Relaxed structures: Ti3AlC

In Ti3AlC, a fraction x of the Al atoms was replaced by Sn. Every composition used one cell of 10 atoms with 2 of these sites, and the atoms and the lattice relaxed.

Ti3AlC (Pm-3m), relaxed in r2SCAN (our DFT code):
{"group": "Pm-3m", "cell": {"a": 4.167}, "sites": [["Al", "1a", 0, 0, 0], ["C", "1b", 0.5, 0.5, 0.5], ["Ti", "3c", 0, 0.5, 0.5]]}

Ti3AlC (Pm-3m), relaxed in LDA (GPAW):
{"group": "Pm-3m", "cell": {"a": 4.107}, "sites": [["Al", "1a", 0, 0, 0], ["C", "1b", 0.5, 0.5, 0.5], ["Ti", "3c", 0, 0.5, 0.5]]}

Ti3AlC (Pm-3m), relaxed in r2SCAN-L (VASP):
{"group": "Pm-3m", "cell": {"a": 4.165}, "sites": [["Al", "1a", 0, 0, 0], ["C", "1b", 0.5, 0.5, 0.5], ["Ti", "3c", 0, 0.5, 0.5]]}

Ti3AlC (Pm-3m), relaxed in HSE06 (our DFT code):
{"group": "Pm-3m", "cell": {"a": 4.146}, "sites": [["Al", "1a", 0, 0, 0], ["C", "1b", 0.5, 0.5, 0.5], ["Ti", "3c", 0, 0.5, 0.5]]}

Ti6AlSnC2 (Fm-3m), relaxed in PBEsol (our DFT code):
{"group": "Fm-3m", "cell": {"a": 8.336}, "sites": [["Al", "4b", 0, 0, 0.5], ["C", "8c", 0.25, 0.25, 0.25], ["Sn", "4a", 0, 0, 0], ["Ti", "24d", 0, 0.25, 0.25]]}

Ti6AlSnC2 (Fm-3m), relaxed in LDA (GPAW):
{"group": "Fm-3m", "cell": {"a": 8.265}, "sites": [["Al", "4b", 0, 0, 0.5], ["C", "8c", 0.25, 0.25, 0.25], ["Sn", "4a", 0, 0, 0], ["Ti", "24d", 0, 0.25, 0.25]]}

Ti6AlSnC2 (Fm-3m), relaxed in r2SCAN-L (VASP):
{"group": "Fm-3m", "cell": {"a": 8.399}, "sites": [["Al", "4b", 0, 0, 0.5], ["C", "8c", 0.25, 0.25, 0.25], ["Sn", "4a", 0, 0, 0], ["Ti", "24d", 0, 0.25, 0.25]]}

Ti6AlSnC2 (Fm-3m), relaxed in HSE06 (our DFT code):
{"group": "Fm-3m", "cell": {"a": 8.351}, "sites": [["Al", "4b", 0, 0, 0.5], ["C", "8c", 0.25, 0.25, 0.25], ["Sn", "4a", 0, 0, 0], ["Ti", "24d", 0, 0.25, 0.25]]}

Ti3SnC (Pm-3m), relaxed in PBEsol (our DFT code):
{"group": "Pm-3m", "cell": {"a": 4.196}, "sites": [["C", "1b", 0.5, 0.5, 0.5], ["Sn", "1a", 0, 0, 0], ["Ti", "3c", 0, 0.5, 0.5]]}

Ti3SnC (Pm-3m), relaxed in LDA (GPAW):
{"group": "Pm-3m", "cell": {"a": 4.159}, "sites": [["C", "1b", 0.5, 0.5, 0.5], ["Sn", "1a", 0, 0, 0], ["Ti", "3c", 0, 0.5, 0.5]]}

Ti3SnC (Pm-3m), relaxed in r2SCAN-L (VASP):
{"group": "Pm-3m", "cell": {"a": 4.234}, "sites": [["C", "1b", 0.5, 0.5, 0.5], ["Sn", "1a", 0, 0, 0], ["Ti", "3c", 0, 0.5, 0.5]]}

Ti3SnC (Pm-3m), relaxed in HSE06 (our DFT code):
{"group": "Pm-3m", "cell": {"a": 4.206}, "sites": [["C", "1b", 0.5, 0.5, 0.5], ["Sn", "1a", 0, 0, 0], ["Ti", "3c", 0, 0.5, 0.5]]}
